Tetragonal CuGe2Pb3O6 from first principles

CuGe2Pb3O6 was built from MgCd2Sn3O6 (P4mm; itself made from SnO by substitution) by replacing Cd by Ge, then replacing Mg by Cu, then replacing Sn by Pb.

How was it computed?
VASP relaxed the cell in rev-vdW-DF2, with PBE PAW potentials (O, Cu, Ge_d, Pb_d), a 520 eV cutoff, Gaussian smearing of 0.1 eV.

Computing times, on virtual CPUs of a shared server
Method | k-points | One run
rev-vdW-DF2 (VASP) | 8×8×2 | not given
rSCAN (GPAW) | 8×8×2 | 28 min on 8 CPUs
HSE06 (VASP) | 5×5×1 | not given
One run is the wall time to compute the 12-atom cell from scratch, at fixed geometry with those k-points, plus any analysis of its bands, orbitals and charges, which differs between methods.

A machine-learned potential finds that this structure, once disturbed, distorts and gains at least 47 meV per atom. The density of states is a broadened average over interpolated bands, and can be 20% or more from the value at the Fermi level itself. The orbitals' densities at the program's own Fermi level add up to more than the rev-vdW-DF2 density of states. Two such values in three are over 10% too low, and some by half. The spins were started parallel, and another order may lie lower. A review of the runs doubts the spin moment per atom from HSE06 (VASP), as a missing or small moment may come from starting with too little spin, or none.

Where are the atoms?
data_CuGe2Pb3O6
_symmetry_space_group_name_H-M 'P4mm'
_symmetry_Int_Tables_number 99
_cell_length_a 3.854
_cell_length_b 3.854
_cell_length_c 13.653
_cell_angle_alpha 90
_cell_angle_beta 90
_cell_angle_gamma 90
loop_
_atom_site_label
_atom_site_fract_x
_atom_site_fract_y
_atom_site_fract_z
O1 0 0.5 0.9819
O2 0 0.5 0.3271
O3 0 0.5 0.6708
Cu1 0.5 0.5 0.9582
Ge1 0.5 0.5 0.2597
Ge2 0 0 0.3983
Pb1 0 0 0.0779
Pb2 0.5 0.5 0.5807
Pb3 0 0 0.7655

What does the calculation predict?
Formation energy (eV/atom): rev-vdW-DF2 gives −1.083
Spin moment per atom (μB): rev-vdW-DF2 gives 0.01
Volume per atom (Å³): rev-vdW-DF2 gives 16.90
Density of states within 0.4 eV of E_F (states/eV per atom): rev-vdW-DF2 gives 0.13

It has no band gap in rev-vdW-DF2, and the states at the Fermi level are mainly Cu d and O p.